Relaxed structures: AlAs

In AlAs, one As atom in 16 was replaced by S or Se. All runs used one cell of 32 atoms, in which the atoms and the lattice relaxed.

S substituting for As in AlAs (F-43m), 1 in 16, spin-polarized, relaxed in PBE (GPAW):
{"group": "I-43m", "cell": {"a": 11.436}, "sites": [["Al", "8c", 0.1254, 0.1254, 0.8746], ["Al", "24g", 0.1247, 0.3741, 0.6259], ["As", "6b", 0, 0, 0.5], ["As", "24g", 0.001, 0.2488, 0.2488], ["S", "2a", 0, 0, 0]]}

Se substituting for As in AlAs (F-43m), 1 in 16, spin-polarized, relaxed in PBE (GPAW):
{"group": "I-43m", "cell": {"a": 11.471}, "sites": [["Al", "8c", 0.1303, 0.1303, 0.8697], ["Al", "24g", 0.1247, 0.3746, 0.6254], ["As", "6b", 0, 0, 0.5], ["As", "24g", 0.0013, 0.2501, 0.2501], ["Se", "2a", 0, 0, 0]]}
